Relaxed structures: TiSiC2

In TiSiC2, one C atom in 24 (site 8 of 8) was replaced by N or P. All runs used one cell of 48 atoms, in which the atoms and the lattice relaxed.

N substituting for C (site 8 of 8) in TiSiC2 (P3m1), 1 in 24, spin-polarized, relaxed in PBE (VASP):
{"group": "P31m", "cell": {"a": 5.556, "c": 21.159}, "sites": [["C", "1a", 0, 0, 0.1553], ["C", "1a", 0, 0, 0.7863], ["C", "2b", "1/3", "2/3", 0.1553], ["C", "2b", "1/3", "2/3", 0.5369], ["C", "2b", "1/3", "2/3", 0.7856], ["C", "3c", 0, 0.3289, 0.6689], ["C", "3c", 0, 0.3333, 0.0222], ["C", "3c", 0, 0.3334, 0.2705], ["C", "3c", 0, 0.6665, 0.9044], ["C", "3c", 0, 0.6668, 0.4047], ["N", "1a", 0, 0, 0.536], ["Si", "1a", 0, 0, 0.2441], ["Si", "1a", 0, 0, 0.8768], ["Si", "2b", "1/3", "2/3", 0.2441], ["Si", "2b", "1/3", "2/3", 0.8765], ["Si", "3c", 0, 0.3321, 0.7574], ["Si", "3c", 0, 0.6665, 0.9957], ["Ti", "1a", 0, 0, 0.6315], ["Ti", "2b", "1/3", "2/3", 0.6342], ["Ti", "3c", 0, 0.3333, 0.1213], ["Ti", "3c", 0, 0.3337, 0.3701], ["Ti", "3c", 0, 0.6693, 0.5011]]}

P substituting for C (site 8 of 8) in TiSiC2 (P3m1), 1 in 24, spin-polarized, relaxed in PBE (VASP):
{"group": "P31m", "cell": {"a": 5.577, "c": 21.409}, "sites": [["C", "1a", 0, 0, 0.1528], ["C", "1a", 0, 0, 0.7832], ["C", "2b", "1/3", "2/3", 0.153], ["C", "2b", "1/3", "2/3", 0.5335], ["C", "2b", "1/3", "2/3", 0.7908], ["C", "3c", 0, 0.3332, 0.2664], ["C", "3c", 0, 0.3341, 0.0218], ["C", "3c", 0, 0.3602, 0.6735], ["C", "3c", 0, 0.6669, 0.3988], ["C", "3c", 0, 0.6684, 0.9055], ["P", "1a", 0, 0, 0.5554], ["Si", "1a", 0, 0, 0.2408], ["Si", "1a", 0, 0, 0.8769], ["Si", "2b", "1/3", "2/3", 0.2409], ["Si", "2b", "1/3", "2/3", 0.8796], ["Si", "3c", 0, 0.3498, 0.7604], ["Si", "3c", 0, 0.6679, 0.9962], ["Ti", "1a", 0, 0, 0.6694], ["Ti", "2b", "1/3", "2/3", 0.6309], ["Ti", "3c", 0, 0.3331, 0.3654], ["Ti", "3c", 0, 0.3336, 0.1203], ["Ti", "3c", 0, 0.6426, 0.4944]]}
